Relaxed structures: TaWSi

The outermost plane of Ta on both faces of a (010) film of TaWSi was replaced by Zr, Nb or Mo. The film has 18 atoms in its cell. They relaxed, at the in-plane lattice that an earlier step gave it.

A (010) film of TaWSi, about 9 Å thick ({100} on the underlying tetragonal axes), relaxed in PBEsol (GPAW):
18
Lattice="6.0229 0 0 0 4.9871 0 0 0 21.067" pbc="T T F"
Ta 5.291 3.74 6.759
W 3.644 1.247 6.917
Si 1.523 2.53 7.268
Si 1.523 4.95 7.268
Ta 5.578 1.247 8.523
W 3.478 3.74 8.563
Ta 2.404 1.247 9.5
W 0.615 3.74 9.462
Si 4.551 0 10.533
Si 4.551 2.494 10.533
W 0.615 1.247 11.605
Ta 2.404 3.74 11.567
W 3.478 1.247 12.504
Ta 5.578 3.74 12.544
Si 1.523 0.037 13.799
Si 1.523 2.457 13.799
W 3.644 3.74 14.15
Ta 5.291 1.247 14.307

A (010) film of TaWSi, about 9 Å thick ({100} on the underlying tetragonal axes), relaxed in LDA (VASP):
18
Lattice="6.0229 0 0 0 4.9871 0 0 0 21.067" pbc="T T F"
Ta 5.292 3.74 6.816
W 3.64 1.247 6.981
Si 1.522 2.533 7.294
Si 1.522 4.948 7.294
Ta 5.589 1.247 8.541
W 3.472 3.74 8.577
Ta 2.403 1.247 9.51
W 0.616 3.74 9.474
Si 4.552 0 10.533
Si 4.552 2.494 10.533
W 0.616 1.247 11.593
Ta 2.403 3.74 11.557
W 3.472 1.247 12.49
Ta 5.589 3.74 12.526
Si 1.522 0.039 13.773
Si 1.522 2.455 13.773
W 3.64 3.74 14.086
Ta 5.292 1.247 14.251

A (010) film of TaWSi, about 9 Å thick ({100} on the underlying tetragonal axes), with Zr for the outermost Ta, relaxed in PBEsol (GPAW):
18
Lattice="6.0229 0 0 0 4.9871 0 0 0 20.5382" pbc="T T F"
Zr 5.292 3.74 6.229
W 3.592 1.247 6.731
Si 1.511 2.548 7.008
Si 1.511 4.932 7.008
Ta 5.582 1.247 8.259
W 3.473 3.74 8.287
Ta 2.411 1.247 9.247
W 0.657 3.74 9.21
Si 4.58 0 10.269
Si 4.58 2.494 10.269
W 0.657 1.247 11.329
Ta 2.411 3.74 11.291
W 3.473 1.247 12.251
Ta 5.582 3.74 12.279
Si 1.511 0.055 13.531
Si 1.511 2.439 13.531
W 3.592 3.74 13.808
Zr 5.292 1.247 14.309

A (010) film of TaWSi, about 9 Å thick ({100} on the underlying tetragonal axes), with Nb for the outermost Ta, relaxed in PBEsol (GPAW):
18
Lattice="6.0229 0 0 0 4.9871 0 0 0 20.5382" pbc="T T F"
Nb 5.3 3.74 6.45
W 3.625 1.247 6.669
Si 1.513 2.533 7.018
Si 1.513 4.948 7.018
Ta 5.572 1.247 8.263
W 3.51 3.74 8.275
Ta 2.401 1.247 9.237
W 0.621 3.74 9.208
Si 4.553 0 10.269
Si 4.553 2.494 10.269
W 0.621 1.247 11.33
Ta 2.401 3.74 11.301
W 3.51 1.247 12.263
Ta 5.572 3.74 12.275
Si 1.513 0.04 13.521
Si 1.513 2.454 13.521
W 3.625 3.74 13.869
Nb 5.3 1.247 14.088

A (010) film of TaWSi, about 9 Å thick ({100} on the underlying tetragonal axes), with Mo for the outermost Ta, relaxed in PBEsol (GPAW):
18
Lattice="6.0229 0 0 0 4.9871 0 0 0 20.5382" pbc="T T F"
W 3.641 1.247 6.621
Mo 5.331 3.74 6.574
Si 1.508 2.522 7.039
Si 1.508 4.958 7.039
W 3.547 3.74 8.248
Ta 5.547 1.247 8.253
Ta 2.403 1.247 9.239
W 0.588 3.74 9.233
Si 4.534 0 10.269
Si 4.534 2.494 10.269
W 0.588 1.247 11.305
Ta 2.403 3.74 11.299
W 3.547 1.247 12.291
Ta 5.547 3.74 12.285
Si 1.508 0.029 13.5
Si 1.508 2.465 13.5
W 3.641 3.74 13.917
Mo 5.331 1.247 13.964

A (010) film of TaWSi, about 9 Å thick ({100} on the underlying tetragonal axes), with Mo for the outermost Ta, relaxed in LDA (VASP):
18
Lattice="6.0229 0 0 0 4.9871 0 0 0 20.5382" pbc="T T F"
Mo 5.341 3.74 6.629
W 3.634 1.247 6.68
Si 1.509 2.525 7.069
Si 1.509 4.955 7.069
Ta 5.554 1.247 8.268
W 3.546 3.74 8.257
W 0.585 3.74 9.245
Ta 2.399 1.247 9.252
Si 4.532 0 10.269
Si 4.532 2.494 10.269
W 0.585 1.247 11.293
Ta 2.399 3.74 11.286
W 3.546 1.247 12.281
Ta 5.554 3.74 12.27
Si 1.509 0.032 13.469
Si 1.509 2.462 13.469
Mo 5.341 1.247 13.909
W 3.634 3.74 13.858
